Relaxed structures: Sr4SSe3

In Sr4SSe3, every Sr atom was replaced by Ba or Pb. Each began in the structure of Sr4SSe3, and the atoms and the lattice relaxed within its symmetry.

Sr4SSe3 (P4/mmm), relaxed in HSE03 (our DFT code):
{"group": "P4/mmm", "cell": {"a": 4.397, "c": 12.427}, "sites": [["S", "1d", 0.5, 0.5, 0.5], ["Se", "1c", 0.5, 0.5, 0], ["Se", "2g", 0, 0, 0.2517], ["Sr", "1a", 0, 0, 0], ["Sr", "1b", 0, 0, 0.5], ["Sr", "2h", 0.5, 0.5, 0.2552]]}

Sr4SSe3 (P4/mmm), relaxed in BLYP (SIESTA):
{"group": "P4/mmm", "cell": {"a": 4.489, "c": 12.686}, "sites": [["S", "1d", 0.5, 0.5, 0.5], ["Se", "1c", 0.5, 0.5, 0], ["Se", "2g", 0, 0, 0.2519], ["Sr", "1a", 0, 0, 0], ["Sr", "1b", 0, 0, 0.5], ["Sr", "2h", 0.5, 0.5, 0.2551]]}

Ba4SSe3 (P4/mmm), relaxed in HSE03 (our DFT code):
{"group": "P4/mmm", "cell": {"a": 4.657, "c": 13.16}, "sites": [["Ba", "1a", 0, 0, 0], ["Ba", "1b", 0, 0, 0.5], ["Ba", "2h", 0.5, 0.5, 0.2548], ["S", "1d", 0.5, 0.5, 0.5], ["Se", "1c", 0.5, 0.5, 0], ["Se", "2g", 0, 0, 0.2516]]}

Ba4SSe3 (P4/mmm), relaxed in BLYP (SIESTA):
{"group": "P4/mmm", "cell": {"a": 4.763, "c": 13.462}, "sites": [["Ba", "1a", 0, 0, 0], ["Ba", "1b", 0, 0, 0.5], ["Ba", "2h", 0.5, 0.5, 0.2546], ["S", "1d", 0.5, 0.5, 0.5], ["Se", "1c", 0.5, 0.5, 0], ["Se", "2g", 0, 0, 0.2518]]}

Ba4SSe3 (P4/mmm), held on the lattice of Sr4SSe3, relaxed in HSE06 (our DFT code):
{"group": "P4/mmm", "cell": {"a": 4.396, "c": 12.423}, "sites": [["Ba", "1a", 0, 0, 0], ["Ba", "1b", 0, 0, 0.5], ["Ba", "2h", 0.5, 0.5, 0.2541], ["S", "1d", 0.5, 0.5, 0.5], ["Se", "1c", 0.5, 0.5, 0], ["Se", "2g", 0, 0, 0.2505]]}
